Relaxed structures: Rh2Pd13

In Rh2Pd13, one Rh atom in 4 was replaced by Cu, Ag or Au. All runs used one cell of 30 atoms, in which the atoms and the lattice relaxed.

Rh2Pd13 (P-1), spin-polarized, relaxed in PBEsol:
{"group": "P-1", "cell": {"a": 4.73, "b": 6.111, "c": 8.19, "alpha": 72.67, "beta": 73.22, "gamma": 82.5}, "sites": [["Pd", "1a", 0, 0, 0], ["Pd", "2i", 0.0617, 0.4035, 0.7294], ["Pd", "2i", 0.2025, 0.1965, 0.2027], ["Pd", "2i", 0.2651, 0.5988, 0.9335], ["Pd", "2i", 0.3297, 0.0011, 0.6645], ["Pd", "2i", 0.4014, 0.4004, 0.4018], ["Pd", "2i", 0.4686, 0.7997, 0.1356], ["Rh", "2i", 0.131, 0.8049, 0.4675]]}

Rh2Pd13 (P-1), spin-polarized, relaxed in HSE06 (doubtful):
{"group": "P-1", "cell": {"a": 4.784, "b": 6.165, "c": 8.27, "alpha": 102.9, "beta": 106.5, "gamma": 97.4}, "sites": [["Pd", "1a", 0, 0, 0], ["Pd", "2i", 0.0059, 0.004, 0.3358], ["Pd", "2i", 0.1965, 0.4002, 0.5987], ["Pd", "2i", 0.2014, 0.4011, 0.9338], ["Pd", "2i", 0.21, 0.404, 0.2704], ["Pd", "2i", 0.3964, 0.8018, 0.8631], ["Pd", "2i", 0.403, 0.8011, 0.2041], ["Rh", "2i", 0.3996, 0.8065, 0.5324]]}

Rh2Pd13 (P-1), spin-polarized, relaxed in HISS (doubtful):
{"group": "P-1", "cell": {"a": 4.799, "b": 6.19, "c": 8.275, "alpha": 102.81, "beta": 106.61, "gamma": 97.3}, "sites": [["Pd", "1a", 0, 0, 0], ["Pd", "2i", 0.0054, 0.0044, 0.3339], ["Pd", "2i", 0.1977, 0.3991, 0.5985], ["Pd", "2i", 0.2018, 0.3958, 0.9339], ["Pd", "2i", 0.2057, 0.4024, 0.2663], ["Pd", "2i", 0.396, 0.8016, 0.8646], ["Pd", "2i", 0.4045, 0.8015, 0.2054], ["Rh", "2i", 0.3966, 0.7996, 0.5319]]}

Cu substituting for Rh in Rh2Pd13 (P-1), 1 in 4, spin-polarized, relaxed in PBEsol:
30
Lattice="3.9409 6.0456 -0.0054 5.5042 -6.0577 -0.0058 -2.3743 2.1511 -7.5299" pbc="T T T"
Pd 2.348 2.14 -7.531
Pd 1.568 -0.418 -7.039
Pd 0.779 5.633 -7.024
Pd -0.001 3.065 -6.519
Pd 4.731 3.066 -6.515
Pd -0.785 0.516 -5.997
Pd 3.936 0.52 -5.986
Pd 3.168 -2.038 -5.494
Pd 2.375 3.99 -5.503
Pd 1.602 1.418 -4.989
Pd 6.31 1.435 -5.011
Pd 0.798 -1.128 -4.505
Pd 5.499 -1.144 -4.509
Rh 4.715 -3.737 -4.014
Rh 3.935 2.342 -4.016
Cu 3.139 -0.208 -3.521
Rh 2.364 5.876 -3.525
Pd 2.345 -2.763 -3.033
Pd 1.561 3.287 -3.03
Pd 0.774 0.707 -2.526
Pd 5.463 0.703 -2.546
Pd 4.685 -1.857 -2.052
Pd 3.902 4.179 -2.041
Pd 3.131 1.609 -1.55
Pd 7.856 1.63 -1.531
Pd 2.347 -0.926 -1.036
Pd 7.063 -0.918 -1.039
Pd 6.294 -3.486 -0.504
Pd 5.494 2.558 -0.511
Pd 3.943 6.04 -0.015

Cu substituting for Rh in Rh2Pd13 (P-1), 1 in 4, spin-polarized, relaxed in HSE06 (doubtful):
30
Lattice="3.9863 6.1004 0.008 5.5686 -6.1132 0.0012 -2.4184 2.1647 -7.6222" pbc="T T T"
Pd 1.567 -0.429 -7.117
Pd 0.766 5.687 -7.105
Pd -0.022 3.09 -6.574
Pd 4.759 3.071 -6.583
Pd -0.815 0.51 -6.067
Pd 3.955 0.497 -6.041
Pd 2.403 4.039 -5.571
Pd 3.184 -2.063 -5.547
Pd 1.595 1.45 -5.058
Pd 6.362 1.458 -5.043
Pd 5.561 -1.158 -4.557
Pd 0.799 -1.15 -4.566
Rh 4.754 -3.787 -4.052
Rh 3.975 2.36 -4.056
Cu 3.159 -0.215 -3.553
Rh 2.386 5.932 -3.558
Pd 1.57 3.313 -3.072
Pd 2.364 -2.791 -3.046
Pd 0.777 0.7 -2.563
Pd 5.517 0.69 -2.563
Pd 4.731 -1.888 -2.054
Pd 3.945 4.224 -2.048
Pd 3.964 -4.452 -1.555
Pd 3.178 1.645 -1.57
Pd 2.383 -0.913 -1.036
Pd 7.152 -0.932 -1.045
Pd 6.387 -3.535 -0.5
Pd 5.575 2.58 -0.497
Pd 0 -0.001 -0.001
Pd 4.785 -0.012 0.003

Ag substituting for Rh in Rh2Pd13 (P-1), 1 in 4, spin-polarized, relaxed in PBEsol:
30
Lattice="3.9547 6.0725 -0.0055 5.523 -6.0843 -0.0057 -2.3824 2.1606 -7.5513" pbc="T T T"
Pd 1.576 -0.423 -7.045
Pd 0.787 5.663 -7.045
Pd -0.007 3.085 -6.542
Pd 4.741 3.075 -6.543
Pd -0.803 0.525 -6.004
Pd 3.955 0.529 -6.046
Pd 3.172 -2.082 -5.536
Pd 2.38 4.009 -5.533
Pd 6.314 1.43 -5.022
Pd 1.577 1.454 -5.033
Pd 5.544 -1.167 -4.532
Pd 4.719 4.936 -4.54
Rh 4.718 -3.748 -4.022
Rh 3.956 2.39 -4.041
Ag 3.147 -0.214 -3.528
Rh 2.371 5.903 -3.535
Pd 1.583 3.293 -3.043
Pd 6.302 3.269 -3.036
Pd 0.748 0.729 -2.522
Pd 5.519 0.712 -2.536
Pd 4.731 -1.897 -2.031
Pd 3.932 4.21 -2.049
Pd 3.151 1.65 -1.525
Pd 7.885 1.636 -1.521
Pd 7.102 -0.929 -1.052
Pd 2.35 -0.936 -0.994
Pd 6.321 -3.508 -0.501
Pd 5.52 2.577 -0.504
Pd 4.738 -0.008 -0.016
Pd 3.951 6.061 -0.013

Ag substituting for Rh in Rh2Pd13 (P-1), 1 in 4, spin-polarized, relaxed in HSE06 (doubtful):
30
Lattice="4.0016 6.126 0.0096 5.5858 -6.1361 -0.0006 -2.4258 2.1706 -7.6507" pbc="T T T"
Pd 7.152 2.152 -7.637
Pd 1.572 -0.44 -7.132
Pd 0.778 5.715 -7.131
Pd -0.026 3.111 -6.599
Pd 4.767 3.071 -6.618
Pd 3.977 0.503 -6.115
Pd 3.17 6.644 -6.071
Pd 3.186 -2.105 -5.598
Pd 2.413 4.054 -5.599
Pd 1.577 1.483 -5.109
Pd 6.371 1.451 -5.057
Pd 5.609 -1.18 -4.58
Pd 4.771 4.97 -4.594
Rh 4.756 -3.794 -4.068
Rh 4.001 2.407 -4.084
Ag 3.17 -0.22 -3.564
Rh 2.393 5.957 -3.57
Pd 1.59 3.316 -3.087
Pd 6.367 3.294 -3.039
Pd 0.746 0.719 -2.559
Pd 5.57 0.701 -2.552
Pd 3.973 4.255 -2.061
Pd 4.773 -1.93 -2.029
Pd 3.202 1.687 -1.548
Pd 7.978 1.652 -1.542
Pd 7.188 -0.941 -1.06
Pd 2.38 -0.921 -0.992
Pd 6.416 -3.558 -0.502
Pd 5.601 2.601 -0.489
Pd 4.799 -0.002 -0.012

Ag substituting for Rh in Rh2Pd13 (P-1), 1 in 4, spin-polarized, relaxed in HISS (doubtful):
30
Lattice="4.0164 6.1507 -0.0003 5.6004 -6.1569 -0.015 -2.4129 2.1775 -7.662" pbc="T T T"
Pd 7.199 2.157 -7.664
Pd 1.59 -0.436 -7.153
Pd 0.789 5.731 -7.156
Pd -0.005 3.127 -6.611
Pd 4.773 3.083 -6.644
Pd 3.997 0.475 -6.138
Pd 3.202 6.665 -6.09
Pd 3.192 -2.121 -5.648
Pd 2.43 4.079 -5.606
Pd 1.614 1.486 -5.149
Pd 6.404 1.452 -5.082
Pd 5.636 -1.188 -4.583
Pd 4.81 4.988 -4.631
Rh 4.797 -3.778 -4.106
Rh 4.018 2.406 -4.107
Ag 3.189 -0.231 -3.581
Rh 2.411 5.991 -3.581
Pd 1.589 3.326 -3.09
Pd 6.387 3.312 -3.057
Pd 0.761 0.719 -2.578
Pd 5.59 0.714 -2.56
Pd 4.005 4.306 -2.073
Pd 4.778 -1.929 -2.012
Pd 3.222 1.703 -1.57
Pd 8.007 1.654 -1.561
Pd 7.214 -0.949 -1.068
Pd 2.412 -0.934 -1.006
Pd 6.444 -3.574 -0.54
Pd 5.63 2.62 -0.499
Pd 4.813 0.014 -0.024

Au substituting for Rh in Rh2Pd13 (P-1), 1 in 4, spin-polarized, relaxed in PBEsol:
30
Lattice="3.9581 6.0732 -0.0055 5.5273 -6.0848 -0.0063 -2.3838 2.1605 -7.5541" pbc="T T T"
Pd 1.575 -0.426 -7.051
Pd 0.79 5.661 -7.05
Pd -0.005 3.085 -6.542
Pd 4.743 3.074 -6.547
Pd 3.959 0.528 -6.056
Pd -0.804 0.527 -6.01
Pd 3.173 -2.085 -5.541
Pd 2.383 4.014 -5.534
Pd 6.321 1.429 -5.026
Pd 1.573 1.456 -5.039
Pd 5.551 -1.167 -4.536
Pd 4.719 4.93 -4.542
Rh 4.72 -3.751 -4.025
Rh 3.957 2.385 -4.045
Au 3.152 -0.208 -3.531
Rh 2.374 5.902 -3.536
Pd 1.584 3.296 -3.044
Pd 6.308 3.27 -3.036
Pd 0.746 0.73 -2.522
Pd 5.531 0.716 -2.534
Pd 4.737 -1.898 -2.03
Pd 3.934 4.211 -2.048
Pd 7.893 1.63 -1.525
Pd 3.156 1.654 -1.52
Pd 2.352 -0.934 -0.991
Pd 7.109 -0.932 -1.049
Pd 6.324 -3.508 -0.504
Pd 5.528 2.579 -0.503
Pd 4.744 -0.006 -0.014
Pd 3.954 6.064 -0.009

Au substituting for Rh in Rh2Pd13 (P-1), 1 in 4, spin-polarized, relaxed in HSE06 (doubtful):
30
Lattice="3.9977 6.1252 0.0093 5.5866 -6.1394 -0.0013 -2.4252 2.1718 -7.6564" pbc="T T T"
Pd 7.147 2.153 -7.638
Pd 1.569 -0.446 -7.136
Pd 0.78 5.709 -7.147
Pd -0.019 3.108 -6.599
Pd 4.762 3.065 -6.624
Pd -0.826 0.522 -6.09
Pd 3.977 0.497 -6.127
Pd 3.189 -2.11 -5.601
Pd 2.418 4.064 -5.597
Pd 6.378 1.443 -5.071
Pd 1.576 1.486 -5.111
Pd 5.611 -1.18 -4.584
Pd 4.764 4.964 -4.593
Rh 4.755 -3.796 -4.072
Rh 3.999 2.395 -4.088
Au 3.167 -0.213 -3.569
Rh 2.384 5.955 -3.572
Pd 1.586 3.319 -3.087
Pd 6.367 3.292 -3.045
Pd 0.742 0.722 -2.556
Pd 5.573 0.703 -2.56
Pd 3.971 4.259 -2.063
Pd 4.771 -1.934 -2.033
Pd 7.973 1.638 -1.548
Pd 3.199 1.69 -1.547
Pd 7.182 -0.947 -1.058
Pd 2.379 -0.918 -0.993
Pd 6.408 -3.558 -0.503
Pd 5.602 2.6 -0.49
Pd 4.794 -0.001 -0.011

Au substituting for Rh in Rh2Pd13 (P-1), 1 in 4, spin-polarized, relaxed in HISS (doubtful):
30
Lattice="4.0069 6.1524 -0.0033 5.5981 -6.1658 -0.0133 -2.4106 2.1841 -7.6626" pbc="T T T"
Pd 7.184 2.167 -7.667
Pd 0.799 5.732 -7.178
Pd 1.589 -0.434 -7.139
Pd 0.006 3.12 -6.618
Pd 4.779 3.093 -6.647
Pd 3.995 0.49 -6.135
Pd 3.194 6.656 -6.107
Pd 3.203 -2.112 -5.637
Pd 2.428 4.074 -5.6
Pd 1.592 1.495 -5.139
Pd 6.407 1.45 -5.11
Pd 5.63 -1.18 -4.604
Pd 4.781 4.986 -4.604
Rh 4.799 -3.772 -4.116
Rh 4.011 2.4 -4.098
Au 3.186 -0.212 -3.582
Rh 2.406 5.95 -3.589
Pd 1.586 3.338 -3.067
Pd 6.389 3.314 -3.073
Pd 0.754 0.737 -2.57
Pd 5.621 0.709 -2.574
Pd 4.003 4.292 -2.063
Pd 4.779 -1.916 -2.029
Pd 3.197 1.694 -1.56
Pd 7.989 1.661 -1.575
Pd 7.205 -0.962 -1.047
Pd 2.399 -0.943 -1.011
Pd 6.401 -3.577 -0.522
Pd 5.622 2.6 -0.51
Pd 4.799 0.011 -0.03
